Relaxed structures: MoSi2

In MoSi2, one Si atom in 18 was replaced by Mn, Sn or Pt. All runs used one cell of 27 atoms, in which the atoms and the lattice relaxed.

Mn substituting for Si in MoSi2 (P6222), 1 in 18, spin-polarized, relaxed in r2SCAN:
27
Lattice="-6.9295 3.9974 -0.0075 -6.9295 -3.9974 -0.0075 4.6269 0 6.545" pbc="T T T"
Mn -6.929 -2.665 -0.007
Si -4.68 -1.345 -0.002
Mo -6.929 0.045 -0.007
Mo -2.362 -0.029 -0.001
Si -4.62 1.303 -0.003
Si -6.929 2.726 -0.007
Si -5.811 3.362 2.146
Mo -5.756 -1.981 2.239
Si -8.088 -0.67 2.166
Si -3.505 -0.639 2.158
Si -10.345 0.633 2.171
Si -1.132 0.648 2.159
Si -5.745 0.668 2.186
Mo -8.07 1.985 2.178
Mo -3.466 2.008 2.178
Mo -3.476 -1.981 4.291
Si -3.487 0.668 4.344
Si -1.144 -0.67 4.364
Si -5.727 -0.639 4.372
Si -8.1 0.648 4.371
Si 1.113 0.633 4.359
Mo -5.766 2.008 4.352
Mo -1.162 1.985 4.352
Si -3.421 3.362 4.384
Si -4.552 -1.345 6.532
Mo -6.87 -0.029 6.531
Si -4.612 1.303 6.533

Mn substituting for Si in MoSi2 (P6222), 1 in 18, spin-polarized, relaxed in PBEsol:
27
Lattice="-6.9043 3.9846 -0.0067 -6.9043 -3.9846 -0.0067 4.6094 0 6.5267" pbc="T T T"
Mn -6.904 -2.647 -0.007
Si -9.128 -1.353 -0.005
Mo -11.464 -0.027 -0.008
Mo -6.904 0.034 -0.007
Si -4.605 1.295 -0.002
Si -6.904 2.751 -0.007
Si -3.489 -0.642 2.146
Si -1.119 0.655 2.131
Si -5.786 3.343 2.149
Mo -5.741 -1.98 2.227
Si -8.06 -0.662 2.171
Si -10.312 0.635 2.164
Si -5.728 0.664 2.182
Mo -8.044 1.979 2.17
Mo -3.457 2 2.168
Mo -3.458 -1.98 4.286
Si -1.139 -0.662 4.342
Si 1.113 0.635 4.35
Si -3.471 0.664 4.331
Mo -5.742 2 4.345
Mo -1.155 1.979 4.343
Si -5.711 -0.642 4.367
Si -8.08 0.655 4.382
Si -3.413 3.343 4.364
Si -0.071 -1.353 6.518
Mo 2.265 -0.027 6.521
Si -4.594 1.295 6.516

Sn substituting for Si in MoSi2 (P6222), 1 in 18, relaxed in r2SCAN:
27
Lattice="-6.9436 4.0037 -0.0206 -6.9436 -4.0037 -0.0206 4.6486 0 6.6445" pbc="T T T"
Sn -6.944 -2.703 -0.021
Si -4.584 -1.282 0.007
Mo -11.517 -0.032 -0.035
Mo -2.37 -0.032 -0.007
Mo -6.944 0.062 -0.021
Si -9.263 1.323 -0.027
Si -6.944 2.606 -0.021
Mo -5.755 -1.974 2.249
Si -8.114 -0.674 2.16
Si -3.501 -0.642 2.207
Si -10.383 0.649 2.188
Si -5.76 0.672 2.195
Mo -8.09 2.006 2.192
Mo -3.461 2.009 2.201
Si -5.799 3.35 2.19
Si -1.188 0.618 2.294
Si -8.05 0.618 4.309
Mo -3.484 -1.974 4.354
Si -1.125 -0.674 4.443
Si -5.737 -0.642 4.396
Si 1.144 0.649 4.415
Si -3.479 0.672 4.409
Mo -5.777 2.009 4.402
Mo -1.149 2.006 4.411
Si -3.44 3.35 4.413
Si -4.655 -1.282 6.596
Si 0.025 1.323 6.63

Sn substituting for Si in MoSi2 (P6222), 1 in 18, relaxed in PBEsol:
27
Lattice="-6.9274 3.9945 -0.0204 -6.9274 -3.9945 -0.0204 4.6376 0 6.6305" pbc="T T T"
Sn -6.927 -2.695 -0.02
Si -4.575 -1.283 0.007
Mo -11.491 -0.032 -0.034
Mo -2.363 -0.032 -0.007
Mo -6.927 0.061 -0.02
Si -9.241 1.322 -0.026
Si -6.927 2.602 -0.02
Mo -5.741 -1.97 2.244
Si -8.093 -0.674 2.156
Si -3.49 -0.642 2.202
Si -10.361 0.649 2.183
Si -5.748 0.671 2.19
Mo -8.072 2.002 2.187
Mo -3.453 2.004 2.196
Si -5.783 3.341 2.186
Si -1.186 0.618 2.287
Mo -3.476 -1.97 4.346
Si -8.031 0.618 4.303
Si -1.124 -0.674 4.434
Si -5.727 -0.642 4.388
Si 1.144 0.649 4.406
Si -3.469 0.671 4.4
Mo -5.764 2.004 4.394
Mo -1.145 2.002 4.403
Si -3.434 3.341 4.404
Si -4.643 -1.283 6.583
Si 0.024 1.322 6.616

Pt substituting for Si in MoSi2 (P6222), 1 in 18, relaxed in r2SCAN:
27
Lattice="-6.9802 4.0203 -0.0341 -6.9802 -4.0203 -0.0341 4.6864 0 6.5349" pbc="T T T"
Pt -6.98 -2.724 -0.034
Si -9.176 -1.38 -0.032
Mo -11.533 -0.059 -0.026
Mo -6.98 0.095 -0.034
Si -4.65 1.314 -0.017
Si -6.98 2.822 -0.034
Si -8.138 -0.639 2.142
Si -3.532 -0.632 2.112
Si -10.391 0.625 2.119
Si -1.117 0.652 2.106
Mo -8.12 2.006 2.138
Si -5.829 3.365 2.127
Si -5.779 0.663 2.155
Mo -3.467 2.01 2.154
Mo -5.764 -1.991 2.257
Mo -3.51 -1.991 4.209
Si -1.136 -0.639 4.325
Si 1.117 0.625 4.348
Si -3.495 0.663 4.312
Mo -5.807 2.01 4.312
Mo -1.154 2.006 4.328
Si -3.445 3.365 4.34
Si -5.742 -0.632 4.355
Si -8.156 0.652 4.361
Si -0.098 -1.38 6.498
Mo 2.259 -0.059 6.492
Si -4.624 1.314 6.484

Pt substituting for Si in MoSi2 (P6222), 1 in 18, relaxed in PBEsol:
27
Lattice="-6.9594 4.0097 -0.0324 -6.9594 -4.0097 -0.0324 4.6708 0 6.5236" pbc="T T T"
Pt -6.959 -2.714 -0.032
Si -9.149 -1.378 -0.031
Mo -11.501 -0.058 -0.024
Mo -6.959 0.094 -0.032
Si -4.637 1.312 -0.016
Si -6.959 2.81 -0.032
Si -8.111 -0.639 2.141
Si -3.518 -0.634 2.11
Si -10.366 0.627 2.116
Si -1.115 0.653 2.104
Mo -8.095 1.999 2.137
Mo -3.458 2.006 2.149
Si -5.808 3.355 2.128
Si -5.766 0.662 2.154
Mo -5.749 -1.987 2.253
Mo -3.499 -1.987 4.206
Si -5.73 -0.634 4.349
Si -1.137 -0.639 4.318
Si 1.118 0.627 4.343
Si -3.482 0.662 4.305
Mo -5.79 2.006 4.31
Mo -1.153 1.999 4.322
Si -3.44 3.355 4.331
Si -8.133 0.653 4.355
Si -0.099 -1.378 6.49
Mo 2.253 -0.058 6.483
Si -4.61 1.312 6.475
